Relaxed structures: HgCd7S6Te2

Biaxial strain was applied to HgCd7S6Te2 in the (0001) plane. Positive strain is tensile. Indices refer to the conventional cell of the ordered crystal (P3m1). The atoms and the rest of the lattice relaxed, so that the only stress is the imposed one.

HgCd7S6Te2 (P3m1), relaxed in PBE+D3(BJ) (SIESTA):
{"group": "P3m1", "cell": {"a": 4.238, "c": 27.778}, "sites": [["Cd", "1a", 0, 0, 0.2546], ["Cd", "1a", 0, 0, 0.5183], ["Cd", "1a", 0, 0, 0.7534], ["Cd", "1b", "1/3", "2/3", 0.1073], ["Cd", "1b", "1/3", "2/3", 0.6353], ["Cd", "1c", "2/3", "1/3", 0.3718], ["Cd", "1c", "2/3", "1/3", 0.8708], ["Hg", "1a", 0, 0, 0.9884], ["S", "1a", 0, 0, 0.0811], ["S", "1a", 0, 0, 0.3447], ["S", "1a", 0, 0, 0.6085], ["S", "1a", 0, 0, 0.8447], ["S", "1b", "1/3", "2/3", 0.7266], ["S", "1c", "2/3", "1/3", 0.9622], ["Te", "1b", "1/3", "2/3", 0.2092], ["Te", "1c", "2/3", "1/3", 0.4731]]}

HgCd7S6Te2 (P3m1), -1% biaxial strain in the (0001) plane, relaxed in PBEsol (VASP):
{"group": "P3m1", "cell": {"a": 4.196, "c": 28.072}, "sites": [["Cd", "1a", 0, 0, 0.2552], ["Cd", "1a", 0, 0, 0.5176], ["Cd", "1a", 0, 0, 0.7531], ["Cd", "1b", "1/3", "2/3", 0.1096], ["Cd", "1b", "1/3", "2/3", 0.635], ["Cd", "1c", "2/3", "1/3", 0.3729], ["Cd", "1c", "2/3", "1/3", 0.8712], ["Hg", "1a", 0, 0, 0.9905], ["S", "1a", 0, 0, 0.0817], ["S", "1a", 0, 0, 0.3443], ["S", "1a", 0, 0, 0.6067], ["S", "1a", 0, 0, 0.8432], ["S", "1b", "1/3", "2/3", 0.725], ["S", "1c", "2/3", "1/3", 0.9615], ["Te", "1b", "1/3", "2/3", 0.2098], ["Te", "1c", "2/3", "1/3", 0.4725]]}

HgCd7S6Te2 (P3m1), -1% biaxial strain in the (0001) plane, relaxed in PBE+D3(BJ) (SIESTA):
{"group": "P3m1", "cell": {"a": 4.196, "c": 28.053}, "sites": [["Cd", "1a", 0, 0, 0.2551], ["Cd", "1a", 0, 0, 0.5187], ["Cd", "1a", 0, 0, 0.7538], ["Cd", "1b", "1/3", "2/3", 0.1081], ["Cd", "1b", "1/3", "2/3", 0.6357], ["Cd", "1c", "2/3", "1/3", 0.3724], ["Cd", "1c", "2/3", "1/3", 0.8713], ["Hg", "1a", 0, 0, 0.9892], ["S", "1a", 0, 0, 0.0807], ["S", "1a", 0, 0, 0.3442], ["S", "1a", 0, 0, 0.6078], ["S", "1a", 0, 0, 0.844], ["S", "1b", "1/3", "2/3", 0.7259], ["S", "1c", "2/3", "1/3", 0.9617], ["Te", "1b", "1/3", "2/3", 0.2087], ["Te", "1c", "2/3", "1/3", 0.4726]]}

HgCd7S6Te2 (P3m1), +1% biaxial strain in the (0001) plane, relaxed in PBEsol (VASP):
{"group": "P3m1", "cell": {"a": 4.28, "c": 27.586}, "sites": [["Cd", "1a", 0, 0, 0.2542], ["Cd", "1a", 0, 0, 0.517], ["Cd", "1a", 0, 0, 0.7522], ["Cd", "1b", "1/3", "2/3", 0.1082], ["Cd", "1b", "1/3", "2/3", 0.6344], ["Cd", "1c", "2/3", "1/3", 0.3719], ["Cd", "1c", "2/3", "1/3", 0.8702], ["Hg", "1a", 0, 0, 0.9891], ["S", "1a", 0, 0, 0.0825], ["S", "1a", 0, 0, 0.3452], ["S", "1a", 0, 0, 0.608], ["S", "1a", 0, 0, 0.8442], ["S", "1b", "1/3", "2/3", 0.7262], ["S", "1c", "2/3", "1/3", 0.9624], ["Te", "1b", "1/3", "2/3", 0.2107], ["Te", "1c", "2/3", "1/3", 0.4737]]}

HgCd7S6Te2 (P3m1), +1% biaxial strain in the (0001) plane, relaxed in PBE+D3(BJ) (SIESTA):
{"group": "P3m1", "cell": {"a": 4.281, "c": 27.497}, "sites": [["Cd", "1a", 0, 0, 0.2542], ["Cd", "1a", 0, 0, 0.5179], ["Cd", "1a", 0, 0, 0.7528], ["Cd", "1b", "1/3", "2/3", 0.1065], ["Cd", "1b", "1/3", "2/3", 0.6349], ["Cd", "1c", "2/3", "1/3", 0.3712], ["Cd", "1c", "2/3", "1/3", 0.8701], ["Hg", "1a", 0, 0, 0.9876], ["S", "1a", 0, 0, 0.0815], ["S", "1a", 0, 0, 0.3454], ["S", "1a", 0, 0, 0.6092], ["S", "1a", 0, 0, 0.8452], ["S", "1b", "1/3", "2/3", 0.7272], ["S", "1c", "2/3", "1/3", 0.9626], ["Te", "1b", "1/3", "2/3", 0.2097], ["Te", "1c", "2/3", "1/3", 0.4738]]}

HgCd7S6Te2 (P3m1), +2% biaxial strain in the (0001) plane, relaxed in PBEsol (VASP):
{"group": "P3m1", "cell": {"a": 4.323, "c": 27.349}, "sites": [["Cd", "1a", 0, 0, 0.2536], ["Cd", "1a", 0, 0, 0.5166], ["Cd", "1a", 0, 0, 0.7517], ["Cd", "1b", "1/3", "2/3", 0.1077], ["Cd", "1b", "1/3", "2/3", 0.6341], ["Cd", "1c", "2/3", "1/3", 0.3714], ["Cd", "1c", "2/3", "1/3", 0.8697], ["Hg", "1a", 0, 0, 0.9885], ["S", "1a", 0, 0, 0.0828], ["S", "1a", 0, 0, 0.3457], ["S", "1a", 0, 0, 0.6086], ["S", "1a", 0, 0, 0.8446], ["S", "1b", "1/3", "2/3", 0.7267], ["S", "1c", "2/3", "1/3", 0.9627], ["Te", "1b", "1/3", "2/3", 0.2112], ["Te", "1c", "2/3", "1/3", 0.4743]]}

HgCd7S6Te2 (P3m1), +2% biaxial strain in the (0001) plane, relaxed in PBE+D3(BJ) (SIESTA):
{"group": "P3m1", "cell": {"a": 4.323, "c": 27.215}, "sites": [["Cd", "1a", 0, 0, 0.2536], ["Cd", "1a", 0, 0, 0.5176], ["Cd", "1a", 0, 0, 0.7522], ["Cd", "1b", "1/3", "2/3", 0.1058], ["Cd", "1b", "1/3", "2/3", 0.6345], ["Cd", "1c", "2/3", "1/3", 0.3707], ["Cd", "1c", "2/3", "1/3", 0.8694], ["Hg", "1a", 0, 0, 0.9869], ["S", "1a", 0, 0, 0.082], ["S", "1a", 0, 0, 0.346], ["S", "1a", 0, 0, 0.6101], ["S", "1a", 0, 0, 0.8457], ["S", "1b", "1/3", "2/3", 0.7279], ["S", "1c", "2/3", "1/3", 0.963], ["Te", "1b", "1/3", "2/3", 0.2102], ["Te", "1c", "2/3", "1/3", 0.4745]]}

HgCd7S6Te2 (P3m1), +2% biaxial strain in the (0001) plane, other dimensions held, relaxed in PBEsol (VASP):
{"group": "P3m1", "cell": {"a": 4.323, "c": 27.827}, "sites": [["Cd", "1a", 0, 0, 0.254], ["Cd", "1a", 0, 0, 0.5167], ["Cd", "1a", 0, 0, 0.7522], ["Cd", "1b", "1/3", "2/3", 0.1085], ["Cd", "1b", "1/3", "2/3", 0.6343], ["Cd", "1c", "2/3", "1/3", 0.372], ["Cd", "1c", "2/3", "1/3", 0.8703], ["Hg", "1a", 0, 0, 0.9893], ["S", "1a", 0, 0, 0.0825], ["S", "1a", 0, 0, 0.3451], ["S", "1a", 0, 0, 0.6077], ["S", "1a", 0, 0, 0.844], ["S", "1b", "1/3", "2/3", 0.7259], ["S", "1c", "2/3", "1/3", 0.9623], ["Te", "1b", "1/3", "2/3", 0.2111], ["Te", "1c", "2/3", "1/3", 0.4739]]}

HgCd7S6Te2 (P3m1), +2% biaxial strain in the (0001) plane, other dimensions held, relaxed in PBE+D3(BJ) (SIESTA):
{"group": "P3m1", "cell": {"a": 4.323, "c": 27.779}, "sites": [["Cd", "1a", 0, 0, 0.254], ["Cd", "1a", 0, 0, 0.5177], ["Cd", "1a", 0, 0, 0.7529], ["Cd", "1b", "1/3", "2/3", 0.1067], ["Cd", "1b", "1/3", "2/3", 0.635], ["Cd", "1c", "2/3", "1/3", 0.3713], ["Cd", "1c", "2/3", "1/3", 0.8703], ["Hg", "1a", 0, 0, 0.9878], ["S", "1a", 0, 0, 0.0814], ["S", "1a", 0, 0, 0.3452], ["S", "1a", 0, 0, 0.609], ["S", "1a", 0, 0, 0.8451], ["S", "1b", "1/3", "2/3", 0.7271], ["S", "1c", "2/3", "1/3", 0.9626], ["Te", "1b", "1/3", "2/3", 0.2099], ["Te", "1c", "2/3", "1/3", 0.474]]}
